Relaxed structures: Fe5Si

In Fe5Si, one Si atom in 6 was replaced by Al or Sn. All runs used one cell of 36 atoms, in which the atoms and the lattice relaxed.

Al substituting for Si in Fe5Si (P-3m1), 1 in 6, spin-polarized, relaxed in PBEsol:
{"group": "P-31m", "cell": {"a": 6.819, "c": 9.646}, "sites": [["Al", "1a", 0, 0, 0], ["Fe", "2e", 0, 0, 0.2546], ["Fe", "4h", "1/3", "2/3", 0.2504], ["Fe", "6k", 0, 0.3305, 0.8343], ["Fe", "6k", 0, 0.3334, 0.584], ["Fe", "6k", 0, 0.3342, 0.3346], ["Fe", "6k", 0, 0.3388, 0.0859], ["Si", "1b", 0, 0, 0.5], ["Si", "2c", "1/3", "2/3", 0], ["Si", "2d", "1/3", "2/3", 0.5]]}

Sn substituting for Si in Fe5Si (P-3m1), 1 in 6, spin-polarized, relaxed in PBEsol:
{"group": "P-31m", "cell": {"a": 6.852, "c": 9.703}, "sites": [["Fe", "2e", 0, 0, 0.2611], ["Fe", "4h", "1/3", "2/3", 0.2518], ["Fe", "6k", 0, 0.3315, 0.8315], ["Fe", "6k", 0, 0.3335, 0.5833], ["Fe", "6k", 0, 0.3351, 0.3358], ["Fe", "6k", 0, 0.3462, 0.0882], ["Si", "1b", 0, 0, 0.5], ["Si", "2c", "1/3", "2/3", 0], ["Si", "2d", "1/3", "2/3", 0.5], ["Sn", "1a", 0, 0, 0]]}
